Tetragonal Cr4FeRu3N2 from first principles

Cr4FeRu3N2 was derived from Cr2Fe2N (P4/mmm; itself made from Mn4N by substitution) by replacing 75% of the Fe by Ru in an ordered pattern.

Method
Structure relaxed by PBEsol in the program VASP. Relaxed separately: the machine-learned potential MACE-MPA-0.

Computing times, on virtual CPUs of a shared server
Method | k-points | One run
PBEsol (VASP) | 9×9×9 | 2.6 min on 4 CPUs
r2SCAN+rVV10 (VASP) | 9×9×9 | 8.5 min on 2 CPUs
MACE-MPA-0 | n/a | under 1 s on 1 CPU
One run is the wall time to compute the 10-atom cell from scratch, at fixed geometry with those k-points, plus any analysis of its bands, orbitals and charges, which differs between methods.

A machine-learned potential finds that this structure, once disturbed, distorts and gains at least 10 meV per atom. The properties listed below are for a state with no moment on Cr or Fe. The density of states is a broadened average over interpolated bands, and can be 20% or more from the value at the Fermi level itself. The k-mesh alone can make changes of about 3% in the density of states, so its trend here is hardly resolved.

Structure
The crystal is tetragonal (I4/mmm). Its primitive cell in POSCAR format:
Cr4FeRu3N2
1.0
3.782 0 3.7793
0 3.782 3.7793
0 -3.782 3.7793
N Cr Ru Fe
2 4 3 1
Direct
0.5 0.2596 0.7596
0.5 0.7404 0.2404
0.5 0 0
0.5 0.5 0.5
0 0.5 0
0 0 0.5
0 0 0
0 0.5 0.5
0.5 0 0.5
0.5 0.5 0

Stability
At 0 K, MACE-MPA-0 finds it unstable, with imaginary vibration at the zone centre (down to 119i cm⁻¹).

Properties
Method | Formation energy (eV/atom) | Volume per atom (Å³) | Bulk modulus (GPa) | Density of states within 0.4 eV of E_F (states/eV per atom)
PBEsol | −0.138 | 10.81 | n/a | 1.14
MACE-MPA-0 | −0.111 | 10.94 | 237 | n/a

It has no band gap in PBEsol, and the states at the Fermi level are mainly Cr d and Ru d.